Relaxed structures: RuCoNi2Si8

In RuCoNi2Si8 at 6 GPa, every Ru atom was replaced by Ir or Pt. Each began in the structure of RuCoNi2Si8, and the atoms and the lattice relaxed at 6 GPa within its symmetry.

RuCoNi2Si8 (R-3m), at 6 GPa, relaxed in BEEF-vdW (VASP):
{"group": "R-3m", "cell": {"a": 3.797, "c": 37.936}, "sites": [["Co", "3a", 0, 0, 0], ["Ni", "6c", 0, 0, 0.2532], ["Ru", "3b", 0, 0, 0.5], ["Si", "6c", 0, 0, 0.0599], ["Si", "6c", 0, 0, 0.192], ["Si", "6c", 0, 0, 0.3146], ["Si", "6c", 0, 0, 0.4354]]}

IrCoNi2Si8 (R-3m), at 6 GPa, relaxed in r2SCAN (our DFT code):
{"group": "R-3m", "cell": {"a": 3.79, "c": 37.533}, "sites": [["Co", "3a", 0, 0, 0], ["Ir", "3b", 0, 0, 0.5], ["Ni", "6c", 0, 0, 0.2527], ["Si", "6c", 0, 0, 0.0597], ["Si", "6c", 0, 0, 0.1919], ["Si", "6c", 0, 0, 0.3146], ["Si", "6c", 0, 0, 0.4346]]}

IrCoNi2Si8 (R-3m), at 6 GPa, relaxed in PBEsol (our DFT code):
{"group": "R-3m", "cell": {"a": 3.791, "c": 37.535}, "sites": [["Co", "3a", 0, 0, 0], ["Ir", "3b", 0, 0, 0.5], ["Ni", "6c", 0, 0, 0.2528], ["Si", "6c", 0, 0, 0.0597], ["Si", "6c", 0, 0, 0.1919], ["Si", "6c", 0, 0, 0.3146], ["Si", "6c", 0, 0, 0.4346]]}

IrCoNi2Si8 (R-3m), at 6 GPa, relaxed in BEEF-vdW (VASP):
{"group": "R-3m", "cell": {"a": 3.822, "c": 37.874}, "sites": [["Co", "3a", 0, 0, 0], ["Ir", "3b", 0, 0, 0.5], ["Ni", "6c", 0, 0, 0.2528], ["Si", "6c", 0, 0, 0.0597], ["Si", "6c", 0, 0, 0.192], ["Si", "6c", 0, 0, 0.3146], ["Si", "6c", 0, 0, 0.4347]]}

PtCoNi2Si8 (R-3m), at 6 GPa, relaxed in r2SCAN (our DFT code):
{"group": "R-3m", "cell": {"a": 3.8, "c": 37.825}, "sites": [["Co", "3a", 0, 0, 0], ["Ni", "6c", 0, 0, 0.2525], ["Pt", "3b", 0, 0, 0.5], ["Si", "6c", 0, 0, 0.059], ["Si", "6c", 0, 0, 0.1928], ["Si", "6c", 0, 0, 0.3147], ["Si", "6c", 0, 0, 0.4333]]}

PtCoNi2Si8 (R-3m), at 6 GPa, relaxed in PBEsol (our DFT code):
{"group": "R-3m", "cell": {"a": 3.802, "c": 37.773}, "sites": [["Co", "3a", 0, 0, 0], ["Ni", "6c", 0, 0, 0.2525], ["Pt", "3b", 0, 0, 0.5], ["Si", "6c", 0, 0, 0.0591], ["Si", "6c", 0, 0, 0.1927], ["Si", "6c", 0, 0, 0.3148], ["Si", "6c", 0, 0, 0.4332]]}

PtCoNi2Si8 (R-3m), at 6 GPa, relaxed in BEEF-vdW (VASP):
{"group": "R-3m", "cell": {"a": 3.833, "c": 38.146}, "sites": [["Co", "3a", 0, 0, 0], ["Ni", "6c", 0, 0, 0.2526], ["Pt", "3b", 0, 0, 0.5], ["Si", "6c", 0, 0, 0.0591], ["Si", "6c", 0, 0, 0.1928], ["Si", "6c", 0, 0, 0.3148], ["Si", "6c", 0, 0, 0.4332]]}
